Relaxed structures: Ge3Si2C3

One point defect at a time was put into Ge3Si2C3: C vacancy (site 1 of 3); Ge vacancy (site 2 of 3). The perfect cell has 32 atoms. Its lattice was held, and the atoms relaxed.

A neutral C vacancy (site 1 of 3) in Ge3Si2C3 (P3m1), 32-atom cell, relaxed in PBE (GPAW):
{"group": "P3m1", "cell": {"a": 6.594, "c": 11.782}, "sites": [["C", "1a", 0, 0, 0.6022], ["C", "1b", "1/3", "2/3", 0.8036], ["C", "3d", 0.0004, 0.5002, 0.5878], ["C", "3d", 0.3354, 0.1677, 0.8042], ["C", "3d", 0.5005, 0.0009, 0.4544], ["Ge", "1a", 0, 0, 0.0772], ["Ge", "1a", 0, 0, 0.8594], ["Ge", "1c", "2/3", "1/3", 0.394], ["Ge", "3d", 0.16, 0.3199, 0.3926], ["Ge", "3d", 0.5009, 0.0018, 0.8587], ["Ge", "3d", 0.5023, 0.0046, 0.0691], ["Si", "1b", "1/3", "2/3", 0.641], ["Si", "1c", "2/3", "1/3", 0.1872], ["Si", "3d", 0.1743, 0.3487, 0.1863], ["Si", "3d", 0.3254, 0.1627, 0.6412]]}

A neutral Ge vacancy (site 2 of 3) in Ge3Si2C3 (P3m1), 32-atom cell, relaxed in PBE (GPAW):
{"group": "P3m1", "cell": {"a": 6.594, "c": 11.782}, "sites": [["C", "1a", 0, 0, 0.4549], ["C", "1a", 0, 0, 0.5893], ["C", "1b", "1/3", "2/3", 0.8038], ["C", "3d", 0.0004, 0.5002, 0.5864], ["C", "3d", 0.0007, 0.5004, 0.4507], ["C", "3d", 0.3308, 0.1654, 0.8057], ["Ge", "1a", 0, 0, 0.8856], ["Ge", "1c", "2/3", "1/3", 0.3907], ["Ge", "3d", 0.0216, 0.5108, 0.0763], ["Ge", "3d", 0.1654, 0.3309, 0.3883], ["Ge", "3d", 0.5013, 0.0027, 0.8595], ["Si", "1b", "1/3", "2/3", 0.641], ["Si", "1c", "2/3", "1/3", 0.1811], ["Si", "3d", 0.1257, 0.2515, 0.1819], ["Si", "3d", 0.3315, 0.1657, 0.6442]]}
